Crystal record: RbPCl6 (C2/m)

The starting structure is a calculated one from the Alexandria database (agm003767141).

We optimised the atoms and lattice with plane-wave PBEsol in our DFT code, keeping the symmetry. For comparison we relaxed it with the hybrid HSE06 (our DFT code) and the machine-learned potential PET-MAD-S 1.6.

Computing times, on virtual CPUs of a shared AMD EPYC server
Method | k-points | One run
PBEsol (our DFT code) | 7×7×6 | 60 s on 1 CPU
r2SCAN (our DFT code) | 7×7×6 | 39 s on 1 CPU
HSE06 (our DFT code) | 7×7×6 | 58 s on 8 CPUs
HSE12 (our DFT code) | 7×7×6 | 58 s on 8 CPUs
HSE06 (VASP) | 6×6×6 | not given
RPA@r2SCAN (VASP) | n/a | not given
HSE06+BSE (VASP) | 4×4×4 | not given
PET-MAD-S 1.6 | n/a | under 1 s on 1 CPU
One run is the wall time to compute the 8-atom cell from scratch, at fixed geometry with those k-points, plus any analysis of its bands, orbitals and charges, which differs between methods. HSE06 (VASP) takes its exact exchange from every second k-point along each axis. The time of a method with +BSE in its name includes its semilocal bands and screening, but not the run whose gap it borrows. The RPA's time for a cell covers about twenty starts of its program, on the primitive cell and several k-meshes, which count as one run.

The formation energy's elemental references include orthorhombic P.

Property | Method and value
Band gap (eV) | PBEsol gives 1.67, HSE06 gives 3.25
Formation energy (eV/atom) | PBEsol gives −1.014, HSE06 gives −0.985, PET-MAD-S 1.6 gives −1.104
Volume per atom (Å³) | PBEsol gives 28.31, HSE06 gives 30.93, PET-MAD-S 1.6 gives 28.82
Bulk modulus (GPa) | PBEsol gives 8
Harmonic-mean electron mass (m_e) | PBEsol gives 0.869, HSE06 gives 0.974
Harmonic-mean hole mass (m_e) | PBEsol gives 1.45, HSE06 gives 1.88

In PBEsol the gap is indirect; the valence edge is mainly Cl p; the conduction edge is mainly Cl p and P s. Local-orbital LDA in the program CP2K disagrees on the volume per atom, giving 25.17 Å³. Excitons were added by the Bethe-Salpeter equation (HSE06+BSE, in VASP), on r2SCAN bands moved rigidly to the gap of HSE06. In tests, such excitons' binding energies lay 10 to 90% above those of published calculations. The ions are held still. In a polar crystal their screening weakens the real binding, at times severalfold if it is well under 1 eV. HSE06's gap is often 1 to 3 eV too narrow in a wide-gap crystal, and about 1 eV in a thin film, which puts the excitons too low by as much, and an index up to 15% too high. In HSE06+BSE, the lowest direct exciton's binding energy is 1.99 eV and the lowest bright exciton's energy is 2.29 eV. The binding energy counts from the smallest direct gap, and that exciton is dark or weak.

At 0 K, PBEsol finds no imaginary vibration at the zone centre, though r2SCAN in our DFT code finds almost no stiffness against one strain. The RPA's numerical error is about 5 meV per atom in a crystal with a clear gap and 15 in one without, or at times three times that, so it doesn't resolve smaller differences. In RPA@r2SCAN (VASP), at the PBEsol geometry and so with some strain energy, this crystal's formation energy from the elements is −1.052 eV/atom.

The crystal is monoclinic (C2/m). Its primitive cell in POSCAR format:
RbPCl6
1.0
5.2274 -3.5069 -0.0918
5.2274 3.5069 -0.0918
-4.3931 0 6.2554
P Cl Rb
1 6 1
Direct
0.5 0.5 0.5
0.3284 0.3284 0.5667
0.6716 0.6716 0.4333
0.8517 0.4159 0.7434
0.1483 0.5841 0.2566
0.5841 0.1483 0.2566
0.4159 0.8517 0.7434
0 0 0

P has 6 Cl at 2.13 to 2.17 Å.